Ga2Al2AsBi3 (P3m1)

This crystal was derived from Ga2Al2AsSb3 (P3m1; itself made from AlSb by substitution) by replacing Sb by Bi.

We optimised the atoms and lattice with plane-wave r2SCAN in our DFT code, keeping the symmetry. For comparison we relaxed it with PBEsol (our DFT code).

Computing times, on virtual CPUs of a shared AMD EPYC server
Method | k-points | One run
r2SCAN (our DFT code) | 10×10×3 | 89 s on 1 CPU
PBEsol (our DFT code) | 10×10×3 | 60 s on 1 CPU
SCAN+rVV10 (VASP) | 10×10×3 | not given
LAK (VASP) | 10×10×3 | not given
HSE06 (our DFT code) | 10×10×3 | 2.4 min on 8 CPUs
One run is the wall time to compute the 8-atom cell from scratch, at fixed geometry with those k-points, plus any analysis of its bands, orbitals and charges, which differs between methods.

For the thermal conductivity, force constants were fitted to randomly displaced supercells, with k-meshes of their own, for the phonons' Boltzmann equation with three-phonon, four-phonon and isotope scattering. The crystal is perfect, ordered and at its 0 K volume, and conduction and scattering by electrons are left out. With r2SCAN or PBEsol, half of about 90 measured crystals came within a fifth and nine in ten within a factor of 2, not counting the softest and most anharmonic, for which no value is given. Where a gap was too narrow for Born charges, long-range dipole forces are left out, which in tests changed a value by up to about 10%. A random alloy can conduct several times less than an ordered one, and tens of times less if its masses differ widely. A learned potential lacks long-range dipole forces, and is typically 10 to 25% from DFT.

data_Ga2Al2AsBi3
_symmetry_space_group_name_H-M 'P3m1'
_symmetry_Int_Tables_number 156
_cell_length_a 4.366
_cell_length_b 4.366
_cell_length_c 14.43
_cell_angle_alpha 90
_cell_angle_beta 90
_cell_angle_gamma 120
loop_
_atom_site_label
_atom_site_fract_x
_atom_site_fract_y
_atom_site_fract_z
Al1 0.3333 0.6667 0.2454
Al2 0 0 0.5053
Ga1 0 0 0.9863
Ga2 0.3333 0.6667 0.7657
As1 0.3333 0.6667 0.9374
Bi1 0.3333 0.6667 0.4365
Bi2 0 0 0.1773
Bi3 0 0 0.6963

Property | r2SCAN | PBEsol
Formation energy (eV/atom) | −0.055 | 0.048
Volume per atom (Å³) | 29.77 | 29.52
Mean lattice thermal conductivity at 300 K (W/(m K)) | 9.0 | 5.7
Bulk modulus (GPa) | n/a | 46

It has no band gap in r2SCAN. It has none in HSE06 either.

At 0 K, r2SCAN finds no imaginary vibration at the zone centre.